Ti4Cu3Ni3 (Cmme)

This crystal was built from Ti2Cu3 (I4/mmm) by making a 2 + 2 superlattice of Cu and Ni (110) planes.

Structure relaxed by PBEsol in our DFT code. Also run on that structure: r2SCAN (VASP). Relaxed separately: the hybrid HSE06 (our DFT code) and the machine-learned potential MACE-MPA-0.

Computing times, on virtual CPUs of a shared Intel Xeon server
Method | k-points | One run
PBEsol (our DFT code) | 7×7×4 | 93 s on 6 CPUs
r2SCAN (VASP) | 7×7×4 | not given
HSEsol (our DFT code) | 7×7×4 | 4.7 min on 16 CPUs
HSE06 (our DFT code) | 7×7×4 | 4.7 min on 16 CPUs
MACE-MPA-0 | n/a | 1 s on 1 CPU
PBEsol+DMFT (w2dynamics) | 8×8×4 | not given
One run is the wall time to compute the 20-atom cell from scratch, at fixed geometry with those k-points, plus any analysis of its bands, orbitals and charges, which differs between methods. DMFT's k-points and times are for primitive cells, which can have fewer atoms, and one run covers its bands and all the iterations of its loop.

The properties listed below are for a state with no moment on Ni. HSE06 tends to make a metal's bands too wide and its moments too large, so a GGA is often nearer to measurement. The density of states is a broadened average over interpolated bands, and can be 20% or more from the value at the Fermi level itself.

data_Ti4Cu3Ni3
_symmetry_space_group_name_H-M 'Cmme'
_symmetry_Int_Tables_number 67
_cell_length_a 4.366
_cell_length_b 13.501
_cell_length_c 8.772
_cell_angle_alpha 90
_cell_angle_beta 90
_cell_angle_gamma 90
loop_
_atom_site_label
_atom_site_fract_x
_atom_site_fract_y
_atom_site_fract_z
Ti1 0 0.1409 0.1216
Ti2 0 0.1447 0.6388
Ni1 0 0.75 0.108
Cu1 0 0.25 0.3976
Ni2 0 0.5503 0.1249
Cu2 0 0.0466 0.3792

At 0 K, MACE-MPA-0 finds it unstable, with imaginary vibration at the zone centre (down to 43i cm⁻¹).

Property | Method and value
Formation energy (eV/atom) | PBEsol gives −0.269, HSE06 gives −0.212, MACE-MPA-0 gives −0.248
Volume per atom (Å³) | PBEsol gives 12.93, HSE06 gives 13.19, MACE-MPA-0 gives 13.58
Density of states within 0.4 eV of E_F (states/eV per atom) | PBEsol gives 0.84, HSE06 gives 0.48, r2SCAN gives 0.75

It has no band gap in PBEsol. It has none in HSEsol or HSE06 either. Dynamical mean-field theory (PBEsol+DMFT in w2dynamics; U = 8.5 eV and J = 0.93 eV on Ni d; U = 3.7 eV and J = 0.57 eV on Ti d) describes the paramagnet at 600 K. Such results depend on U and J. The paramagnet is a Fermi liquid. It has a mass enhancement of 1.3 and no large unscreened d moment.